Relaxed structures: PtNiGeSi

Films of PtNiGeSi with (100) faces were cut to different thicknesses. Each has the bulk's composition, and bare surfaces. Indices refer to the conventional cell of the ordered crystal (Pmn21). The in-plane lattice was held at the bulk's, and all atoms relaxed.

The (100) surface of PtNiGeSi (Pmn21), 3.5 Å film, relaxed in PBEsol (VASP):
8
Lattice="5.5147 0 0 0 5.8487 0 0 0 14.7472" pbc="T T F"
Ge 0 0 5.923
Si 2.757 2.925 6.222
Ni 1.375 1.462 7.373
Pt 4.159 1.462 7.373
Pt 1.356 4.387 7.374
Ni 4.14 4.387 7.374
Si 2.757 0 8.525
Ge 0 2.924 8.824

The (100) surface of PtNiGeSi (Pmn21), 8.7 Å film, relaxed in PBEsol (VASP):
20
Lattice="5.5147 0 0 0 5.8487 0 0 0 19.9888" pbc="T T F"
Ge 5.066 0.35 6.341
Si 2.336 2.539 6.647
Pt 1.517 4.771 6.622
Ni 4.134 4.046 6.781
Pt 4.045 1.783 8.194
Ge 0.345 3.386 8.242
Ni 1.41 1.157 8.302
Si 3.151 5.379 8.251
Ge 5.168 0.458 9.994
Si 2.417 2.419 9.994
Ni 4.132 4.035 9.994
Pt 1.527 4.754 9.994
Ni 1.41 1.157 11.686
Ge 0.345 3.386 11.747
Si 3.151 5.379 11.738
Pt 4.045 1.783 11.795
Ni 4.134 4.046 13.208
Si 2.336 2.539 13.342
Pt 1.517 4.771 13.367
Ge 5.066 0.35 13.647
